Relaxed structures: Ni6SbTe2

Biaxial strain was applied to Ni6SbTe2 in the (110) plane. Positive strain is tensile. Indices refer to the conventional cell of the ordered crystal (I4mm). The atoms and the rest of the lattice relaxed, so that the only stress is the imposed one.

Ni6SbTe2 (I4mm), relaxed in LDA (VASP):
{"group": "I4mm", "cell": {"a": 3.733, "c": 18.673}, "sites": [["Ni", "2a", 0, 0, 0.0015], ["Ni", "2a", 0, 0, 0.311], ["Ni", "4b", 0, 0.5, 0.0945], ["Ni", "4b", 0, 0.5, 0.4068], ["Sb", "2a", 0, 0, 0.5001], ["Te", "2a", 0, 0, 0.1794], ["Te", "2a", 0, 0, 0.8152]]}

Ni6SbTe2 (I4mm), -1% biaxial strain in the (110) plane, relaxed in LDA (VASP):
{"group": "Fmm2", "cell": {"a": 5.226, "b": 5.349, "c": 18.487}, "sites": [["Ni", "4a", 0, 0, 0.0014], ["Ni", "4a", 0, 0, 0.3116], ["Ni", "8b", 0.25, 0.25, 0.0945], ["Ni", "8b", 0.25, 0.25, 0.4067], ["Sb", "4a", 0, 0, 0.5001], ["Te", "4a", 0, 0, 0.1796], ["Te", "4a", 0, 0, 0.8146]]}

Ni6SbTe2 (I4mm), +1% biaxial strain in the (110) plane, relaxed in LDA (VASP):
{"group": "Fmm2", "cell": {"a": 5.217, "b": 5.332, "c": 18.861}, "sites": [["Ni", "4a", 0, 0, 0.6896], ["Ni", "4a", 0, 0, 0.9984], ["Ni", "8b", 0.25, 0.25, 0.093], ["Ni", "8b", 0.25, 0.25, 0.4057], ["Sb", "4a", 0, 0, 0.4999], ["Te", "4a", 0, 0, 0.184], ["Te", "4a", 0, 0, 0.8209]]}

Ni6SbTe2 (I4mm), +2% biaxial strain in the (110) plane, relaxed in LDA (VASP):
{"group": "Fmm2", "cell": {"a": 5.166, "b": 5.384, "c": 19.048}, "sites": [["Ni", "4a", 0, 0, 0.6903], ["Ni", "4a", 0, 0, 0.9983], ["Ni", "8b", 0.25, 0.25, 0.0928], ["Ni", "8b", 0.25, 0.25, 0.4059], ["Sb", "4a", 0, 0, 0.5], ["Te", "4a", 0, 0, 0.1831], ["Te", "4a", 0, 0, 0.8213]]}

Ni6SbTe2 (I4mm), +2% biaxial strain in the (110) plane, other dimensions held, relaxed in LDA (VASP):
{"group": "Fmm2", "cell": {"a": 5.279, "b": 5.384, "c": 19.048}, "sites": [["Ni", "4a", 0, 0, 0.6897], ["Ni", "4a", 0, 0, 0.9985], ["Ni", "8b", 0.25, 0.25, 0.0923], ["Ni", "8b", 0.25, 0.25, 0.4066], ["Sb", "4a", 0, 0, 0.5], ["Te", "4a", 0, 0, 0.1819], ["Te", "4a", 0, 0, 0.8223]]}
